Triclinic C4H5N3Te from first principles

C4H5N3Te was built from C4H5N3S (P-1) by replacing S by Te.

Method
Our DFT code relaxed the cell in r2SCAN+D3(BJ), with our DFT code's soft PAW datasets, plane waves to 500 eV, Gaussian smearing of 0.02 eV. A copy was also relaxed with the hybrid HSE06+D3(BJ) (our DFT code).

Computing times, on virtual CPUs of a shared Intel Xeon server
Method | k-points | One run
r2SCAN+D3(BJ) (our DFT code) | 3×3×3 | 66 s on 1 CPU
r2SCAN+D3(BJ) (VASP) | 3×3×3 | not given
GLLB-SC (GPAW) | 3×3×3 | not given
HSE03+SOC (our DFT code) | 3×3×3 | 3.4 min on 6 CPUs
HSE06+D3(BJ) (our DFT code) | 3×3×3 | 72 s on 2 CPUs
One run is the wall time to compute the 26-atom cell from scratch, at fixed geometry with those k-points, plus any analysis of its bands, orbitals and charges, which differs between methods. Semilocal runs correct the energies, forces and stresses of HSE03+SOC (our DFT code) and HSE06+D3(BJ) (our DFT code) for a coarse k-mesh, and a single run's time leaves them out.

The cell's proportions changed by 30% as it relaxed. Spin-orbit coupling is left out of the properties listed below, though the crystal holds Te. The formation energy's elemental references include diamond-cubic C. HSE06+D3(BJ) (our DFT code): In tests on layered crystals, this functional made a layer's own lattice about 1% too small, and put the layers about 3% too close. The HSE06+D3(BJ) k-mesh is coarse, which can put its gap about 0.05 eV off.

Structure
Triclinic, P-1 (No. 2), with a = 6.472 Å, b = 6.779 Å, c = 7.415 Å, α = 66.5°, β = 85.8°, γ = 85.6°
H 2i (0.432, 0.217, 0.756), 2i (0.924, 0.200, 0.002), 2i (0.078, 0.223, 0.784), 2i (0.264, 0.002, 0.130), 2i (0.203, 0.827, 0.376)
C 2i (0.073, 0.743, 0.157), 2i (0.243, 0.834, 0.228), 2i (0.444, 0.507, 0.261), 2i (0.633, 0.198, 0.290)
N 2i (0.439, 0.714, 0.229), 2i (0.623, 0.393, 0.282), 2i (0.666, 0.023, 0.296)
Te 2i (0.141, 0.402, 0.275)

Properties
Band gap (eV): r2SCAN+D3(BJ) gives 2.84, HSE06+D3(BJ) gives 3.67
Formation energy (eV/atom): r2SCAN+D3(BJ) gives 0.047, HSE06+D3(BJ) gives 0.077
Volume per atom (Å³): r2SCAN+D3(BJ) gives 11.43, HSE06+D3(BJ) gives 11.47
Bulk modulus (GPa): HSE06+D3(BJ) gives 13

In r2SCAN+D3(BJ) the gap is indirect; the valence edge is mainly Te p; the conduction edge is mainly Te p and C p. The machine-learned potential MACE-MPA-0+D3(BJ) has no result, as it relaxes the parent to another structure.

Stability
At 0 K, rVV10 in our DFT code finds no imaginary vibration at the zone centre. In r2SCAN+D3(BJ) it is unstable against its elements.